Relaxed structures: RuSe2

The amount of I in RuSe2 was varied, by putting it in place of one Se atom in cells of 24, 12 and 6 atoms. In each cell the atoms and the lattice relaxed.

RuSe2 (Pnnm), relaxed in PBE (Quantum ESPRESSO):
{"group": "Pnnm", "cell": {"a": 4.918, "b": 6.009, "c": 3.788}, "sites": [["Ru", "2a", 0, 0, 0], ["Se", "4g", 0.2118, 0.373, 0]]}

I substituting for Se in RuSe2 (Pnnm), 6.25% I, spin-polarized, relaxed in PBE (Quantum ESPRESSO):
24
Lattice="-4.983 6.0455 0 -4.9963 -6.0563 0 4.9897 0.0054 7.6186" pbc="T T T"
I -3.925 -3.809 0
Se -6.239 -2.128 0
Ru -5.002 0.007 0
Se -3.917 2.239 0
Se -6.028 3.761 0
Ru -5.011 5.958 0
Se -3.55 -0.773 1.92
Se -6.388 0.771 1.923
Se -1.445 0.755 1.908
Ru -2.515 3.031 1.904
Se -3.576 5.261 1.919
Ru -2.425 -3.019 1.969
Se -3.909 -3.809 3.814
Se -1.05 -2.248 3.846
Ru -4.986 -0.007 3.811
Ru 0.004 -0.001 3.808
Se -3.902 2.242 3.804
Se -1.043 3.803 3.773
Ru -2.419 3.032 5.65
Se -1.452 -5.296 5.711
Ru -2.522 -3.02 5.714
Se -3.583 -0.79 5.699
Se 1.44 -0.768 5.698
Se -1.398 0.777 5.696

I substituting for Se in RuSe2 (Pnnm), 12.5% I, relaxed in PBE (Quantum ESPRESSO):
12
Lattice="-5.0554 -0.0151 -3.8339 5.0554 0.0151 -3.8339 -0.0185 -6.0924 -3.8339" pbc="T T T"
Se -1.446 -5.328 -9.606
Ru -0.029 -6.079 -7.668
Se 1.096 -3.82 -7.668
Se -1.066 -2.297 -7.668
Ru -0.032 -0.099 -7.668
Ru 2.569 -3.012 -5.799
Se -1.446 -5.328 -5.73
Ru -2.486 -3.027 -5.702
Se 1.427 -0.784 -5.738
I 1.097 -3.861 -3.834
Se -1.223 -2.134 -3.834
Se 1.427 -0.784 -1.93

I substituting for Se in RuSe2 (Pnnm), 25% I, relaxed in PBE (Quantum ESPRESSO):
6
Lattice="0 0 3.8557 5.2498 0.0566 0 0.0694 6.169 0" pbc="T T T"
I 1.221 2.247 0
Se 4.03 4.049 0
Ru 5.252 6.121 0
Se 3.841 0.845 1.928
Ru 2.786 3.176 1.928
Se 1.488 5.351 1.928
